Relaxed structures: BiSb3SeTe5

A uniaxial stress strained BiSb3SeTe5 along [1-100]. Positive strain is tensile. Indices refer to the conventional cell of the ordered crystal (R3m). The atoms and the rest of the lattice relaxed, so that the only stress is the imposed one.

BiSb3SeTe5 (R3m), -3% uniaxial strain along [1-100], relaxed in PBE+D3(BJ):
{"group": "Cm", "cell": {"a": 7.159, "b": 4.302, "c": 20.146, "beta": 98.0}, "sites": [["Bi", "2a", 0.3004, 0.5, 0.4037], ["Sb", "2a", 0.1985, 0.5, 0.0916], ["Sb", "2a", 0.2018, 0, 0.6087], ["Sb", "2a", 0.3001, 0, 0.8924], ["Se", "2a", 0.1061, 0.5, 0.8191], ["Te", "2a", 0.0015, 0.5, 0.5081], ["Te", "2a", 0.1026, 0, 0.3118], ["Te", "2a", 0.394, 0, 0.1788], ["Te", "2a", 0.3975, 0.5, 0.6949], ["Te", "2a", 0.4974, 0.5, 0.9908]]}

BiSb3SeTe5 (R3m), -1.5% uniaxial strain along [1-100], relaxed in PBE+D3(BJ):
{"group": "Cm", "cell": {"a": 7.269, "b": 4.279, "c": 20.024, "beta": 97.53}, "sites": [["Bi", "2a", 0.3008, 0.5, 0.4037], ["Sb", "2a", 0.1979, 0.5, 0.0916], ["Sb", "2a", 0.2024, 0, 0.6089], ["Sb", "2a", 0.2989, 0, 0.8923], ["Se", "2a", 0.1062, 0.5, 0.819], ["Te", "2a", 0.0021, 0.5, 0.5081], ["Te", "2a", 0.1033, 0, 0.3118], ["Te", "2a", 0.3934, 0, 0.1788], ["Te", "2a", 0.3979, 0.5, 0.6951], ["Te", "2a", 0.4971, 0.5, 0.9907]]}

BiSb3SeTe5 (R3m), +1.5% uniaxial strain along [1-100], relaxed in PBE+D3(BJ):
{"group": "Cm", "cell": {"a": 7.49, "b": 4.244, "c": 19.749, "beta": 96.72}, "sites": [["Bi", "2a", 0.1983, 0, 0.5963], ["Sb", "2a", 0.2044, 0.5, 0.1082], ["Sb", "2a", 0.2962, 0.5, 0.3906], ["Sb", "2a", 0.3037, 0, 0.9084], ["Se", "2a", 0.3936, 0, 0.1812], ["Te", "2a", 0.0034, 0, 0.0096], ["Te", "2a", 0.1009, 0, 0.3044], ["Te", "2a", 0.1076, 0.5, 0.8212], ["Te", "2a", 0.3954, 0.5, 0.6884], ["Te", "2a", 0.4965, 0, 0.4918]]}

BiSb3SeTe5 (R3m), +3% uniaxial strain along [1-100], relaxed in PBE+D3(BJ):
{"group": "Cm", "cell": {"a": 7.601, "b": 4.23, "c": 19.606, "beta": 96.4}, "sites": [["Bi", "2a", 0.1979, 0, 0.5964], ["Sb", "2a", 0.2067, 0.5, 0.1084], ["Sb", "2a", 0.2954, 0.5, 0.3903], ["Sb", "2a", 0.3046, 0, 0.9083], ["Se", "2a", 0.3935, 0, 0.1814], ["Te", "2a", 0.0036, 0, 0.0097], ["Te", "2a", 0.1, 0, 0.3041], ["Te", "2a", 0.108, 0.5, 0.8211], ["Te", "2a", 0.3947, 0.5, 0.6885], ["Te", "2a", 0.4955, 0, 0.4917]]}

BiSb3SeTe5 (R3m), +3% uniaxial strain along [1-100], other dimensions held, relaxed in PBE+D3(BJ):
{"group": "Cm", "cell": {"a": 7.601, "b": 4.261, "c": 19.9, "beta": 97.31}, "sites": [["Bi", "2a", 0.1997, 0, 0.5958], ["Sb", "2a", 0.2086, 0.5, 0.1076], ["Sb", "2a", 0.2932, 0.5, 0.3914], ["Sb", "2a", 0.3023, 0, 0.909], ["Se", "2a", 0.3971, 0, 0.1795], ["Te", "2a", 0.0038, 0, 0.0094], ["Te", "2a", 0.0963, 0, 0.3062], ["Te", "2a", 0.1038, 0.5, 0.8227], ["Te", "2a", 0.3991, 0.5, 0.6865], ["Te", "2a", 0.4961, 0, 0.4918]]}
